Relaxed structures: MoTe2

In MoTe2, every Te atom was replaced by S or Se. Each began in the structure of MoTe2, and the atoms and the lattice relaxed within its symmetry.

MoTe2 (P-6m2), relaxed in r2SCAN+rVV10 (our DFT code):
{"group": "P-6m2", "cell": {"a": 3.537, "c": 7.832}, "sites": [["Mo", "1a", 0, 0, 0], ["Te", "2h", "1/3", "2/3", 0.2294]]}

MoTe2 (P-6m2), relaxed in rVV10 (VASP):
{"group": "P-6m2", "cell": {"a": 3.596, "c": 7.756}, "sites": [["Mo", "1a", 0, 0, 0], ["Te", "2h", "1/3", "2/3", 0.2362]]}

MoTe2 (P-6m2), relaxed in LDA (Quantum ESPRESSO):
{"group": "P-6m2", "cell": {"a": 3.482, "c": 7.776}, "sites": [["Mo", "1a", 0, 0, 0], ["Te", "2h", "1/3", "2/3", 0.2318]]}

MoTe2 (P-6m2), relaxed in vdW-DF3-opt2 (Quantum ESPRESSO):
{"group": "P-6m2", "cell": {"a": 3.539, "c": 7.797}, "sites": [["Mo", "1a", 0, 0, 0], ["Te", "2h", "1/3", "2/3", 0.2332]]}

MoS2 (P-6m2), relaxed in r2SCAN+rVV10 (our DFT code):
{"group": "P-6m2", "cell": {"a": 3.171, "c": 6.81}, "sites": [["Mo", "1a", 0, 0, 0], ["S", "2h", "1/3", "2/3", 0.2285]]}

MoS2 (P-6m2), relaxed in rVV10 (VASP):
{"group": "P-6m2", "cell": {"a": 3.213, "c": 6.699}, "sites": [["Mo", "1a", 0, 0, 0], ["S", "2h", "1/3", "2/3", 0.2357]]}

MoS2 (P-6m2), relaxed in LDA (Quantum ESPRESSO):
{"group": "P-6m2", "cell": {"a": 3.12, "c": 6.741}, "sites": [["Mo", "1a", 0, 0, 0], ["S", "2h", "1/3", "2/3", 0.2306]]}

MoS2 (P-6m2), relaxed in vdW-DF3-opt2 (Quantum ESPRESSO):
{"group": "P-6m2", "cell": {"a": 3.162, "c": 6.739}, "sites": [["Mo", "1a", 0, 0, 0], ["S", "2h", "1/3", "2/3", 0.2328]]}

MoSe2 (P-6m2), relaxed in r2SCAN+rVV10 (our DFT code):
{"group": "P-6m2", "cell": {"a": 3.302, "c": 7.164}, "sites": [["Mo", "1a", 0, 0, 0], ["Se", "2h", "1/3", "2/3", 0.2314]]}

MoSe2 (P-6m2), relaxed in rVV10 (VASP):
{"group": "P-6m2", "cell": {"a": 3.357, "c": 7.09}, "sites": [["Mo", "1a", 0, 0, 0], ["Se", "2h", "1/3", "2/3", 0.2387]]}

MoSe2 (P-6m2), relaxed in LDA (Quantum ESPRESSO):
{"group": "P-6m2", "cell": {"a": 3.244, "c": 7.088}, "sites": [["Mo", "1a", 0, 0, 0], ["Se", "2h", "1/3", "2/3", 0.2339]]}

MoSe2 (P-6m2), relaxed in vdW-DF3-opt2 (Quantum ESPRESSO):
{"group": "P-6m2", "cell": {"a": 3.294, "c": 7.116}, "sites": [["Mo", "1a", 0, 0, 0], ["Se", "2h", "1/3", "2/3", 0.2353]]}
